Relaxed structures: WMoTe4

In a sheet of WMoTe4, every W atom was replaced by Nb, Sn or Re. Each began in the structure of WMoTe4, and the atoms and the in-plane lattice relaxed within its symmetry.

A sheet of WMoTe4, relaxed in optB88-vdW (CP2K):
6
Lattice="3.5511 0 0 0 6.3554 0 0 0 17.1812" pbc="T T F"
Te 0 4.396 6.485
Te 1.776 1.272 7.096
W 1.776 3.788 8.486
Mo 0 6.044 8.699
Te 0 2.216 10.082
Te 1.776 5.42 10.697

A sheet of NbMoTe4, relaxed in r2SCAN (VASP):
6
Lattice="3.3689 0 0 0 6.5641 0 0 0 17.1929" pbc="T T F"
Te 0 4.67 6.459
Te 1.684 1.305 7.073
Nb 1.684 3.878 8.52
Mo 0 6.271 8.673
Te 0 2.202 10.171
Te 1.684 5.571 10.69

A sheet of NbMoTe4, relaxed in PBEsol (GPAW):
6
Lattice="3.2887 0 0 0 6.4802 0 0 0 17.1929" pbc="T T F"
Te 0 4.641 6.458
Te 1.644 1.303 7.082
Nb 1.644 3.821 8.514
Mo 0 6.194 8.674
Te 0 2.155 10.166
Te 1.644 5.479 10.692

A sheet of NbMoTe4, relaxed in optB88-vdW (CP2K):
6
Lattice="3.462 0 0 0 6.5537 0 0 0 17.1929" pbc="T T F"
Te 0 4.613 6.433
Te 1.731 1.28 7.047
Nb 1.731 3.881 8.52
Mo 0 6.25 8.679
Te 0 2.236 10.179
Te 1.731 5.601 10.726

A sheet of SnMoTe4, unstable to distortion according to a learned potential, relaxed in r2SCAN (VASP):
6
Lattice="3.6571 0 0 0 6.2835 0 0 0 17.2015" pbc="T T F"
Te 0 4.644 6.217
Te 1.829 1.015 7.089
Sn 1.829 3.611 8.461
Mo 0 5.904 8.71
Te 0 1.977 10.323
Te 1.829 5.725 10.81

A sheet of SnMoTe4, unstable to distortion according to a learned potential, relaxed in PBEsol (GPAW):
6
Lattice="3.5508 0 0 0 6.2112 0 0 0 17.2015" pbc="T T F"
Te 0 4.662 6.197
Te 1.775 1.018 7.083
Sn 1.775 3.584 8.465
Mo 0 5.834 8.712
Te 0 1.909 10.334
Te 1.775 5.604 10.82

A sheet of SnMoTe4, unstable to distortion according to a learned potential, relaxed in optB88-vdW (CP2K):
6
Lattice="3.7302 0 0 0 6.4752 0 0 0 17.2015" pbc="T T F"
Te 0 4.846 6.18
Te 1.865 1.036 7.077
Sn 1.865 3.728 8.462
Mo 0 6.111 8.709
Te 0 2.009 10.359
Te 1.865 5.844 10.825

A sheet of ReMoTe4, unstable to distortion according to a learned potential, relaxed in r2SCAN (VASP):
6
Lattice="3.4505 0 0 0 6.3608 0 0 0 17.1501" pbc="T T F"
Te 0 4.438 6.581
Te 1.725 1.324 7.097
Re 1.725 3.715 8.514
Mo 0 6.106 8.644
Te 0 2.202 10.037
Te 1.725 5.373 10.585

A sheet of ReMoTe4, unstable to distortion according to a learned potential, relaxed in PBEsol (GPAW):
6
Lattice="3.3616 0 0 0 6.3 0 0 0 17.1501" pbc="T T F"
Te 0 4.407 6.569
Te 1.681 1.325 7.098
Re 1.681 3.682 8.517
Mo 0 6.049 8.639
Te 0 2.158 10.042
Te 1.681 5.315 10.591

A sheet of ReMoTe4, unstable to distortion according to a learned potential, relaxed in optB88-vdW (CP2K):
6
Lattice="3.5153 0 0 0 6.3836 0 0 0 17.1501" pbc="T T F"
Te 0 4.447 6.529
Te 1.758 1.309 7.069
Re 1.758 3.748 8.507
Mo 0 6.109 8.652
Te 0 2.222 10.066
Te 1.758 5.405 10.635
